Relaxed structures from a DFT study of Ge on In's site in ZnInGaO4 (R3m)

They can include metastable forms and reference structures, such as a clean host or a free molecule. Learned potentials proposed many of the starting structures, and made any amorphous part.

A periodic cell (Ga9GeIn8O36Zn9, charge +1), relaxed in r2SCAN:
63
Lattice="-4.966 -8.6013 0 4.966 -8.6013 0 -1.6553 -4.7785 8.5883" pbc="T T T"
Zn -4.963 -8.604 0.004
O 0.022 -15.255 0.516
O -1.646 -12.423 0.547
O -3.284 -9.574 0.533
O 0.003 -9.567 0.547
O 3.289 -9.596 0.517
O 1.674 -12.437 0.606
O -1.675 -6.683 0.565
O 1.663 -6.696 0.555
O -0.016 -3.811 0.565
O -0.003 -17.201 2.359
Ga 0.006 -15.314 2.498
O -1.629 -14.347 2.548
Ga -1.647 -12.421 2.519
O 0.004 -11.47 2.516
Ga 0.003 -9.565 2.519
Ga 3.334 -9.55 2.5
Ga -3.329 -9.545 2.5
Ga -1.665 -6.692 2.541
Ga 1.664 -6.694 2.532
O 0.001 -5.734 2.529
Ga -0.002 -3.811 2.541
O 1.634 -14.348 2.596
Ga 1.656 -12.424 2.557
O -3.306 -11.45 2.558
O 3.312 -11.443 2.595
O -1.667 -8.613 2.558
O 1.679 -8.617 2.551
O -1.451 -18.036 4.512
O -0.005 -15.527 4.511
O -3.296 -15.298 4.503
O -4.962 -12.413 4.512
O -1.653 -12.424 4.478
O 1.654 -12.422 4.502
O 0.001 -9.559 4.478
O -3.508 -9.443 4.5
O -1.663 -6.699 4.512
Ge -0.002 -17.199 5.538
In -1.642 -14.357 5.525
In 1.642 -14.358 5.529
In -0.005 -11.465 5.547
In -3.319 -11.443 5.519
In 3.325 -11.444 5.53
In -1.681 -8.606 5.52
In 1.682 -8.601 5.524
In 0 -5.733 5.574
O -4.961 -10.274 6.545
O -3.514 -7.766 6.546
O -1.453 -16.362 6.561
O -3.295 -13.367 6.6
O -0.006 -13.409 6.574
O -1.687 -10.494 6.593
O 1.678 -10.491 6.574
O -0.002 -7.665 6.6
O -1.669 -4.769 6.614
Zn 0.009 -19.081 8.544
Zn 1.63 -16.273 8.545
Zn -1.618 -16.269 8.574
Zn -3.303 -13.377 8.568
Zn 0 -13.39 8.554
Zn -1.659 -10.512 8.585
Zn 1.663 -10.51 8.555
Zn 0 -7.655 8.567

A periodic cell (Ga9GeIn8O36Zn9, charge -1), relaxed in r2SCAN:
63
Lattice="-4.966 -8.6013 0 4.966 -8.6013 0 -1.6553 -4.7785 8.5883" pbc="T T T"
O -1.653 -12.422 0.543
O 1.646 -12.418 0.542
O -3.313 -9.558 0.546
O -0.002 -9.563 0.543
O -1.646 -6.693 0.537
O 1.65 -6.689 0.536
O 0.005 -3.832 0.537
O -0.007 -15.294 0.554
O 3.309 -9.55 0.553
O 0.007 -17.205 2.499
Ga 0.005 -15.288 2.525
O -1.663 -14.336 2.472
O 1.673 -14.337 2.462
Ga -1.654 -12.427 2.512
Ga 1.662 -12.427 2.512
O -3.31 -11.479 2.472
O 0.004 -11.471 2.502
O 3.321 -11.481 2.465
Ga -3.303 -9.561 2.526
Ga 0.003 -9.557 2.513
Ga 3.312 -9.56 2.525
O -1.645 -8.596 2.472
O 1.652 -8.596 2.474
Ga -1.645 -6.691 2.508
Ga 1.655 -6.69 2.506
O 0.005 -5.736 2.484
Ga 0.007 -3.831 2.508
O -3.32 -15.287 4.45
O -0.003 -15.214 4.443
O 3.249 -9.592 4.445
O -4.969 -12.429 4.454
O -1.659 -12.427 4.458
O 1.662 -12.429 4.461
O -3.258 -9.59 4.451
O -0.001 -9.555 4.459
O -1.655 -6.687 4.454
In -1.659 -14.336 5.535
In 1.649 -14.341 5.545
In -3.313 -11.466 5.54
In -0.001 -11.469 5.528
In 3.311 -11.464 5.545
In -1.661 -8.602 5.541
In 1.653 -8.598 5.535
In -0.002 -5.735 5.536
Ge -0.005 -17.203 5.598
O -1.716 -16.213 6.604
O -3.317 -13.379 6.595
O -0.005 -13.369 6.607
O -4.965 -10.583 6.626
O -1.648 -10.518 6.597
O 1.644 -10.515 6.607
O -3.249 -7.612 6.63
O -0.004 -7.642 6.595
O -1.659 -4.777 6.598
Zn -1.658 -16.247 8.549
Zn -3.311 -13.383 8.564
Zn -0.002 -13.381 8.574
Zn -4.966 -10.516 8.577
Zn -1.654 -10.515 8.556
Zn 1.654 -10.513 8.574
Zn -3.307 -7.642 8.58
Zn 0.001 -7.645 8.563
Zn -1.656 -4.778 8.571

A periodic cell (Ga25GeIn24O100Zn25, charge +1), relaxed in r2SCAN:
175
Lattice="-8.2766 -4.7785 8.5883 0 9.557 8.5883 -8.2766 4.7785 -8.5883" pbc="T T T"
O -8.275 4.778 -6.217
Ga -9.904 3.837 -6.098
Ga -6.645 3.837 -6.096
Ga -8.275 6.659 -6.098
O -9.724 3.942 -4.084
O -6.825 3.941 -4.085
O -8.276 6.45 -4.083
In -13.236 1.913 -3.058
In -9.911 1.947 -3.058
In -6.639 1.946 -3.059
In -3.312 1.912 -3.057
In -11.544 4.776 -3.057
In -5.005 4.777 -3.059
In -9.908 7.61 -3.057
In -6.641 7.61 -3.058
In -8.275 10.507 -3.058
Ge -8.276 4.778 -3.048
O -11.553 2.885 -2.007
O -4.996 2.884 -2.006
O -8.275 3.108 -2.04
O -9.721 5.612 -2.038
O -6.829 5.612 -2.04
O -8.275 8.563 -2.006
Zn -9.93 0.005 -0.007
Zn -6.621 0.004 -0.008
Zn -11.586 2.866 -0.021
Zn -8.275 2.902 -0.03
Zn -4.965 2.866 -0.02
Zn -13.236 5.731 -0.007
Zn -9.898 5.714 -0.025
Zn -6.651 5.715 -0.029
Zn -3.314 5.731 -0.008
Zn -11.581 8.597 -0.007
Zn -8.275 8.601 -0.021
Zn -4.97 8.597 -0.007
O -9.917 1.929 0.537
O -6.634 1.929 0.537
O -11.564 4.78 0.537
O -4.987 4.781 0.537
O -9.921 7.624 0.537
O -6.63 7.624 0.537
O -13.244 1.91 0.558
O -3.307 1.909 0.558
O -8.273 4.776 0.586
O -8.276 10.514 0.558
Ga -11.592 -0.956 2.523
Ga -8.275 -0.954 2.524
Ga -4.957 -0.956 2.523
O -13.27 -0.013 2.545
O -9.937 0.004 2.503
O -6.612 0.004 2.503
O -3.279 -0.013 2.544
Ga -13.252 1.904 2.529
Ga -9.93 1.914 2.523
Ga -6.62 1.914 2.523
Ga -3.298 1.904 2.528
O -14.921 2.845 2.545
O -1.628 2.846 2.543
O -11.597 2.859 2.508
O -8.275 2.863 2.524
O -4.953 2.859 2.507
Ga -14.899 4.771 2.523
Ga -11.583 4.776 2.523
Ga -8.275 4.777 2.545
Ga -4.967 4.776 2.523
Ga -1.651 4.771 2.523
O -13.239 5.724 2.503
O -9.932 5.734 2.52
O -6.617 5.735 2.523
O -3.31 5.724 2.503
Ga -13.238 7.643 2.524
Ga -9.927 7.643 2.523
Ga -6.622 7.643 2.523
Ga -3.311 7.643 2.524
O -11.576 8.603 2.503
O -8.275 8.614 2.509
O -4.972 8.603 2.503
Ga -11.581 10.517 2.522
Ga -8.275 10.525 2.529
Ga -4.968 10.517 2.523
O -9.925 11.5 2.545
O -6.624 11.499 2.545
O -11.613 -0.951 4.473
O -4.937 -0.95 4.473
O -8.275 -0.949 4.473
O -13.264 1.897 4.495
O -9.941 1.91 4.481
O -6.609 1.91 4.48
O -3.286 1.897 4.494
O -14.905 4.751 4.473
O -11.591 4.769 4.48
O -8.276 4.778 4.49
O -4.958 4.768 4.48
O -1.646 4.75 4.473
O -13.235 7.641 4.472
O -3.315 7.641 4.473
O -9.926 7.654 4.48
O -6.625 7.654 4.481
O -11.567 10.532 4.472
O -8.276 10.538 4.495
O -4.983 10.532 4.473
In -8.275 -2.867 5.534
In -9.94 0.003 5.546
In -6.609 0.003 5.546
In -13.243 5.722 5.545
In -3.307 5.722 5.546
In -14.895 8.599 5.534
In -11.578 8.608 5.545
In -4.972 8.607 5.546
In -1.655 8.6 5.534
In -11.591 2.863 5.561
In -8.275 2.863 5.554
In -4.96 2.864 5.561
In -9.933 5.735 5.555
In -6.617 5.734 5.554
In -8.276 8.606 5.561
O -9.941 -1.91 6.592
O -6.608 -1.91 6.591
O -11.628 0.943 6.608
O -8.275 0.948 6.612
O -4.922 0.943 6.609
O -13.273 3.792 6.608
O -9.935 3.819 6.614
O -6.616 3.82 6.615
O -3.277 3.791 6.609
O -14.9 6.678 6.591
O -11.592 6.693 6.612
O -8.275 6.694 6.614
O -4.958 6.692 6.612
O -1.65 6.678 6.591
O -13.234 9.564 6.591
O -9.92 9.598 6.608
O -6.631 9.598 6.608
O -3.317 9.564 6.592
Zn -9.932 -1.912 8.557
Zn -6.618 -1.912 8.556
Zn -8.275 0.949 8.582
Zn -9.931 3.822 8.584
Zn -6.619 3.822 8.584
Zn -14.898 6.687 8.556
Zn -11.591 6.692 8.581
Zn -8.275 6.689 8.584
Zn -4.96 6.692 8.582
Zn -1.653 6.688 8.556
Zn -13.24 9.558 8.556
Zn -3.311 9.558 8.557
O -8.275 -2.853 9.109
O -9.937 -0.013 9.145
O -6.614 -0.013 9.145
O -11.591 2.863 9.144
O -8.275 2.861 9.143
O -4.959 2.863 9.143
O -13.255 5.734 9.145
O -9.935 5.736 9.143
O -6.615 5.736 9.143
O -3.295 5.734 9.145
O -14.884 8.593 9.11
O -11.593 8.612 9.145
O -8.275 8.606 9.143
O -4.958 8.612 9.145
O -1.667 8.593 9.109
O -8.274 0.95 11.093
Ga -8.275 2.866 11.11
O -9.932 3.82 11.092
O -6.616 3.82 11.092
Ga -9.93 5.733 11.109
Ga -6.619 5.733 11.109
O -11.589 6.691 11.092
O -8.274 6.691 11.092
O -4.959 6.691 11.093
O -8.275 2.862 13.056
O -9.934 5.735 13.056
O -6.616 5.735 13.056
O -8.274 4.777 15.179
Zn -8.275 4.778 17.142

A periodic cell (Ga9GeIn8O36Zn9, charge +1), relaxed in HSE06:
63
Lattice="-4.966 -8.6013 0 4.966 -8.6013 0 -1.6553 -4.7785 8.5883" pbc="T T T"
O 0.019 -15.256 0.518
O -3.289 -9.57 0.538
O 3.29 -9.592 0.519
O -1.648 -12.423 0.555
O 1.67 -12.434 0.609
O 0.003 -9.565 0.555
O -1.676 -6.681 0.567
O 1.659 -6.693 0.561
O -0.019 -3.81 0.567
O -0.002 -17.201 2.365
Ga 0.006 -15.316 2.498
Ga -1.646 -12.423 2.523
O 0.004 -11.47 2.522
Ga 0.004 -9.565 2.523
Ga -3.33 -9.545 2.502
Ga 3.336 -9.549 2.499
Ga -1.664 -6.694 2.539
Ga 1.668 -6.696 2.535
O 0.004 -5.736 2.54
Ga -0.001 -3.812 2.539
O 1.635 -14.351 2.596
O -1.628 -14.349 2.557
Ga 1.657 -12.425 2.552
O -3.306 -11.451 2.563
O 3.315 -11.442 2.594
O -1.668 -8.614 2.562
O 1.681 -8.618 2.559
O -1.45 -18.036 4.518
O -0.004 -15.53 4.518
O -3.293 -15.301 4.51
O -4.961 -12.412 4.515
O -1.654 -12.427 4.481
O 1.659 -12.425 4.497
O 0.003 -9.557 4.481
O -3.508 -9.443 4.508
O -1.663 -6.7 4.515
Ge -0.002 -17.2 5.537
In -1.639 -14.359 5.526
In 1.642 -14.36 5.527
In -0.002 -11.466 5.536
In -3.317 -11.443 5.519
In 3.326 -11.443 5.528
In -1.68 -8.607 5.519
In 1.684 -8.603 5.525
In 0.001 -5.734 5.577
O -4.961 -10.274 6.534
O -3.514 -7.767 6.533
O -1.454 -16.362 6.551
O -3.294 -13.368 6.593
O -0.003 -13.407 6.564
O -1.683 -10.495 6.579
O 1.678 -10.494 6.564
O -0.001 -7.664 6.593
O -1.67 -4.769 6.597
Zn 0.005 -19.076 8.541
Zn 1.625 -16.271 8.542
Zn -1.621 -16.267 8.573
Zn -3.306 -13.376 8.569
Zn -0.002 -13.388 8.556
Zn -1.664 -10.508 8.583
Zn 1.66 -10.508 8.556
Zn -0.001 -7.652 8.568
Zn -1.656 -4.779 8.584

A periodic cell (Ga9GeIn8O36Zn9, net moment 1 μB), relaxed in HSE06:
63
Lattice="-4.966 -8.6013 0 4.966 -8.6013 0 -1.6553 -4.7785 8.5883" pbc="T T T"
O 0.018 -15.255 0.507
O -1.649 -12.423 0.542
O -3.288 -9.572 0.524
O 0.001 -9.566 0.541
O 3.287 -9.593 0.507
O 1.659 -6.694 0.548
O 1.669 -12.434 0.592
O -1.678 -6.682 0.554
O -0.019 -3.81 0.554
O -0.005 -17.2 2.352
Ga 0.004 -15.313 2.488
O -1.632 -14.346 2.54
Ga -1.648 -12.422 2.513
Ga 1.655 -12.424 2.541
O -3.308 -11.451 2.548
O 0.002 -11.47 2.51
Ga 0.001 -9.565 2.513
Ga -3.331 -9.546 2.49
Ga 3.331 -9.55 2.488
O -1.67 -8.613 2.548
O 1.676 -8.617 2.54
Ga -1.666 -6.691 2.528
Ga 1.662 -6.694 2.523
O -0.001 -5.734 2.518
Ga -0.004 -3.813 2.528
O 1.633 -14.347 2.581
O 3.31 -11.443 2.58
O -1.454 -18.037 4.501
O -0.005 -15.527 4.501
O -3.298 -15.299 4.493
O -4.964 -12.412 4.5
O -1.653 -12.425 4.471
O 1.654 -12.424 4.487
O 0.001 -9.559 4.471
O -3.508 -9.444 4.492
O -1.665 -6.699 4.501
Ge -0.003 -17.201 5.528
In -1.644 -14.356 5.521
In 1.644 -14.356 5.522
In -0.003 -11.466 5.538
In -3.319 -11.447 5.516
In 3.323 -11.448 5.523
In -1.678 -8.605 5.516
In 1.679 -8.602 5.521
In -0.002 -5.733 5.565
O -1.457 -16.362 6.542
O -4.962 -10.279 6.524
O -3.512 -7.765 6.524
O -3.298 -13.37 6.584
O -0.004 -13.41 6.557
O -1.684 -10.496 6.573
O 1.679 -10.494 6.558
O -0.001 -7.661 6.584
O -1.668 -4.771 6.594
Zn 0.004 -19.08 8.529
Zn 1.627 -16.27 8.528
Zn -0.003 -13.386 8.544
Zn 1.658 -10.509 8.545
Zn -1.626 -16.266 8.558
Zn -3.307 -13.377 8.557
Zn -1.664 -10.509 8.57
Zn -0.002 -7.653 8.557
Zn -1.657 -4.779 8.578

A periodic cell (Ga9GeIn8O36Zn9, charge -1), relaxed in HSE06:
63
Lattice="-4.966 -8.6013 0 4.966 -8.6013 0 -1.6553 -4.7785 8.5883" pbc="T T T"
O 1.648 -12.42 0.543
O -1.646 -6.695 0.539
O 1.652 -6.69 0.539
O 0.008 -3.831 0.54
O -0.008 -15.295 0.562
O -1.656 -12.424 0.551
O -3.311 -9.558 0.551
O -0.001 -9.559 0.551
O 3.309 -9.549 0.562
O 0.004 -17.205 2.506
Ga 0 -15.288 2.532
O -1.669 -14.333 2.478
O 1.671 -14.335 2.468
Ga -1.658 -12.426 2.518
Ga 1.659 -12.426 2.513
O -3.312 -11.479 2.48
O 0.001 -11.47 2.507
O 3.317 -11.481 2.47
Ga -3.306 -9.56 2.531
Ga 0 -9.555 2.518
Ga 3.309 -9.558 2.532
O -1.647 -8.596 2.479
O 1.647 -8.593 2.48
Ga -1.649 -6.69 2.506
Ga 1.65 -6.688 2.507
O 0.001 -5.735 2.484
Ga 0.003 -3.829 2.507
O -3.321 -15.286 4.448
O 0.001 -15.195 4.442
O -3.237 -9.601 4.449
O 3.233 -9.604 4.445
O -1.647 -6.685 4.449
O -4.967 -12.435 4.45
O -1.656 -12.426 4.463
O 1.661 -12.428 4.461
O 0.001 -9.558 4.464
In -1.655 -14.339 5.53
In 1.654 -14.34 5.536
In -3.314 -11.466 5.535
In 0.002 -11.47 5.528
In 3.313 -11.466 5.536
In -1.66 -8.6 5.535
In 1.657 -8.6 5.53
In 0 -5.735 5.531
Ge -0.001 -17.206 5.599
O -1.739 -16.2 6.608
O -3.314 -13.381 6.585
O -0.001 -13.367 6.6
O -4.966 -10.611 6.619
O -1.644 -10.519 6.593
O 1.644 -10.518 6.599
O -3.222 -7.595 6.621
O -0.001 -7.642 6.585
O -1.656 -4.777 6.59
Zn -1.662 -16.244 8.556
Zn -3.312 -13.383 8.56
Zn -0.001 -13.381 8.571
Zn -4.969 -10.52 8.571
Zn -1.655 -10.515 8.556
Zn 1.654 -10.513 8.571
Zn -3.306 -7.641 8.571
Zn 0.001 -7.645 8.56
Zn -1.657 -4.779 8.569

A periodic cell (Ga9GeIn8O36Zn9, charge +1), relaxed in DD-RSH-CAM:
63
Lattice="-4.966 -8.6013 0 4.966 -8.6013 0 -1.6553 -4.7785 8.5883" pbc="T T T"
Zn 0 0 0.001
O 0.021 -15.256 0.53
O 3.29 -9.592 0.53
O -1.648 -12.423 0.566
O 1.671 -12.433 0.616
O -3.289 -9.569 0.551
O 0.003 -9.564 0.566
O -1.677 -6.681 0.577
O 1.659 -6.693 0.571
O -0.019 -3.808 0.576
O -0.002 -17.201 2.368
Ga 0.006 -15.317 2.502
Ga -1.645 -12.422 2.526
O 0.005 -11.471 2.523
Ga 0.004 -9.566 2.526
Ga -3.332 -9.544 2.506
Ga 3.337 -9.548 2.501
Ga -1.664 -6.694 2.541
Ga 1.669 -6.697 2.537
O 0.004 -5.736 2.542
Ga -0.001 -3.812 2.541
O 1.635 -14.352 2.597
O -1.628 -14.348 2.56
Ga 1.657 -12.425 2.551
O -3.306 -11.45 2.565
O 3.315 -11.442 2.595
O -1.669 -8.614 2.565
O 1.681 -8.618 2.561
O -1.444 -18.033 4.516
O -0.003 -15.538 4.517
O -3.291 -15.303 4.508
O -4.963 -12.409 4.512
O -1.653 -12.426 4.48
O 1.66 -12.426 4.492
O 0.002 -9.558 4.48
O -3.514 -9.439 4.509
O -1.666 -6.7 4.513
Ge -0.005 -17.2 5.538
In -1.637 -14.358 5.523
In 1.639 -14.358 5.523
In 0 -11.467 5.529
In -3.316 -11.445 5.516
In 3.322 -11.442 5.524
In -1.678 -8.607 5.516
In 1.684 -8.606 5.522
In 0.001 -5.734 5.573
O -1.453 -16.363 6.536
O -4.961 -10.273 6.517
O -3.516 -7.769 6.516
O -3.295 -13.369 6.582
O -0.003 -13.407 6.553
O -1.683 -10.496 6.565
O 1.678 -10.494 6.554
O 0 -7.662 6.582
O -1.668 -4.77 6.586
Zn 0.005 -19.074 8.543
Zn 1.623 -16.271 8.543
Zn -1.62 -16.267 8.577
Zn -3.307 -13.378 8.572
Zn -0.001 -13.389 8.559
Zn -1.665 -10.508 8.586
Zn 1.662 -10.507 8.56
Zn 0 -7.65 8.572

A periodic cell (Ga9GeIn8O36Zn9, charge -1), relaxed in DD-RSH-CAM:
63
Lattice="-4.966 -8.6013 0 4.966 -8.6013 0 -1.6553 -4.7785 8.5883" pbc="T T T"
O 1.648 -12.421 0.55
O -1.645 -6.696 0.55
O 1.653 -6.69 0.549
O -0.009 -15.296 0.573
O -1.657 -12.425 0.561
O -3.311 -9.558 0.561
O 0 -9.557 0.561
O 3.31 -9.549 0.574
O 0.009 -3.831 0.551
O 0.004 -17.205 2.507
Ga -0.001 -15.286 2.536
O -1.67 -14.332 2.476
O 1.672 -14.334 2.465
Ga -1.659 -12.426 2.521
Ga 1.658 -12.426 2.514
O -3.313 -11.48 2.478
O 0.001 -11.47 2.502
O 3.317 -11.483 2.468
Ga -3.305 -9.561 2.536
Ga -0.001 -9.554 2.521
Ga 3.307 -9.559 2.536
O -1.647 -8.595 2.478
O 1.646 -8.591 2.478
Ga -1.648 -6.69 2.509
Ga 1.649 -6.687 2.51
O 0 -5.735 2.48
Ga 0.003 -3.83 2.51
O -3.321 -15.286 4.445
O 0.001 -15.175 4.438
O -4.967 -12.437 4.447
O -3.22 -9.611 4.446
O 3.216 -9.614 4.441
O -1.645 -6.684 4.447
O -1.654 -12.426 4.462
O 1.658 -12.426 4.458
O 0.002 -9.559 4.462
In -1.657 -14.335 5.524
In 1.655 -14.337 5.529
In -3.311 -11.47 5.529
In 0 -11.469 5.525
In 3.31 -11.47 5.53
In -1.655 -8.601 5.529
In 1.652 -8.6 5.524
In 0.002 -5.736 5.522
Ge -0.002 -17.207 5.6
O -1.756 -16.19 6.603
O -3.316 -13.381 6.576
O 0 -13.366 6.592
O -4.966 -10.631 6.613
O -1.643 -10.519 6.587
O 1.643 -10.519 6.591
O -3.204 -7.585 6.614
O -0.001 -7.64 6.576
O -1.654 -4.779 6.579
Zn -1.665 -16.242 8.561
Zn -3.311 -13.384 8.564
Zn 0 -13.38 8.575
Zn -4.968 -10.524 8.575
Zn -1.653 -10.515 8.562
Zn 1.654 -10.514 8.576
Zn -3.302 -7.639 8.575
Zn 0.001 -7.645 8.564
Zn -1.657 -4.779 8.574

A periodic cell (Ga9GeIn8O36Zn9, net moment 1 μB), relaxed in DD-RSH-CAM:
63
Lattice="-4.966 -8.6013 0 4.966 -8.6013 0 -1.6553 -4.7785 8.5883" pbc="T T T"
O 0.018 -15.254 0.519
O -3.288 -9.571 0.537
O 3.286 -9.593 0.519
O -1.649 -12.424 0.554
O 1.669 -12.434 0.603
O 0.002 -9.565 0.554
O -1.678 -6.682 0.567
O 1.66 -6.694 0.56
O -0.019 -3.81 0.567
O -0.005 -17.2 2.357
Ga 0.004 -15.315 2.493
O -1.631 -14.347 2.537
Ga -1.648 -12.422 2.519
Ga 1.654 -12.424 2.545
O 0.002 -11.47 2.51
O -3.308 -11.449 2.546
Ga 0.001 -9.565 2.519
Ga -3.333 -9.544 2.496
Ga 3.333 -9.549 2.493
O -1.671 -8.613 2.546
O 1.677 -8.617 2.538
Ga -1.666 -6.691 2.535
Ga 1.662 -6.694 2.528
O -0.001 -5.734 2.517
Ga -0.005 -3.813 2.535
O 1.632 -14.348 2.578
O 3.31 -11.442 2.578
O -1.449 -18.035 4.504
O -0.005 -15.532 4.503
O -3.295 -15.301 4.494
O -4.964 -12.409 4.502
O -1.653 -12.425 4.471
O 1.653 -12.424 4.486
O 0.001 -9.56 4.471
O -3.511 -9.442 4.494
O -1.668 -6.7 4.502
Ge -0.003 -17.201 5.52
In -1.644 -14.356 5.511
In 1.645 -14.355 5.513
In -0.002 -11.467 5.527
In 3.322 -11.45 5.513
In -3.319 -11.45 5.507
In -1.676 -8.604 5.507
In 1.678 -8.601 5.511
In -0.002 -5.734 5.553
O -1.451 -16.365 6.528
O -0.004 -13.412 6.544
O 1.681 -10.493 6.544
O -4.963 -10.272 6.511
O -3.518 -7.769 6.51
O -3.3 -13.373 6.575
O -1.686 -10.495 6.559
O 0 -7.658 6.575
O -1.664 -4.773 6.587
Zn 0.004 -19.078 8.533
Zn 1.625 -16.27 8.532
Zn -0.003 -13.387 8.546
Zn 1.658 -10.508 8.546
Zn -1.624 -16.266 8.564
Zn -3.307 -13.377 8.561
Zn -1.664 -10.509 8.573
Zn -0.002 -7.652 8.561
Zn -1.657 -4.779 8.585
